Relaxed structures: WHfSTe3

The amount of Ta in a sheet of WHfSTe3 was varied, by putting it in place of one Hf atom in cells of 36 and 24 atoms. In each cell the atoms and the in-plane lattice relaxed.

Ta substituting for Hf in a sheet of WHfSTe3, 16.7% Ta, relaxed in PBEsol:
36
Lattice="-6.2 10.4886 0 -6.2 -10.4886 0 0 0 16.8706" pbc="T T F"
Te -7.613 -7.012 6.588
Te -7.624 -3.511 6.574
Te -1.464 0 6.61
Te -7.624 3.511 6.574
Te -7.613 7.012 6.588
Te -7.756 0 6.673
S -4.634 -5.252 6.859
S -10.822 -1.694 6.924
S -4.679 -1.742 6.893
S -10.822 1.694 6.924
S -4.679 1.742 6.893
S -4.634 5.252 6.859
Hf -9.92 -3.502 8.332
Hf -3.741 -3.5 8.325
Hf -9.92 3.502 8.332
Hf -3.741 3.5 8.325
W -6.521 -8.75 8.407
W -6.529 -5.253 8.392
W -6.581 -1.774 8.408
Ta -9.994 0 8.406
Hf -3.764 0 8.36
W -6.581 1.774 8.408
W -6.529 5.253 8.392
W -6.521 8.75 8.407
Te -7.666 -6.997 10.14
Te -7.745 0 10.133
Te -7.666 6.997 10.14
Te -7.671 -3.529 10.156
Te -1.482 0 10.16
Te -7.671 3.529 10.156
Te -4.647 -5.245 10.43
Te -4.688 -1.758 10.426
Te -10.852 -1.747 10.411
Te -10.852 1.747 10.411
Te -4.688 1.758 10.426
Te -4.647 5.245 10.43

Ta substituting for Hf in a sheet of WHfSTe3, 25% Ta, relaxed in PBEsol:
24
Lattice="-6.1767 7.0194 0 -6.1767 -7.0194 0 0 0 16.8706" pbc="T T F"
Te -7.592 -3.53 6.583
Te -1.437 0 6.594
Te -7.592 3.53 6.583
Te -7.706 0 6.659
S -4.644 -1.761 6.88
S -10.777 -1.708 6.921
S -10.777 1.708 6.921
S -4.644 1.761 6.88
Hf -3.709 -3.503 8.342
Hf -3.739 0 8.332
Hf -3.709 3.503 8.342
W -6.497 -5.278 8.404
W -6.541 -1.773 8.394
Ta -9.96 0 8.39
W -6.541 1.773 8.394
W -6.497 5.278 8.404
Te -7.706 0 10.117
Te -7.636 -3.529 10.157
Te -1.471 0 10.151
Te -7.636 3.529 10.157
Te -4.652 -1.755 10.418
Te -10.807 -1.742 10.404
Te -10.807 1.742 10.404
Te -4.652 1.755 10.418
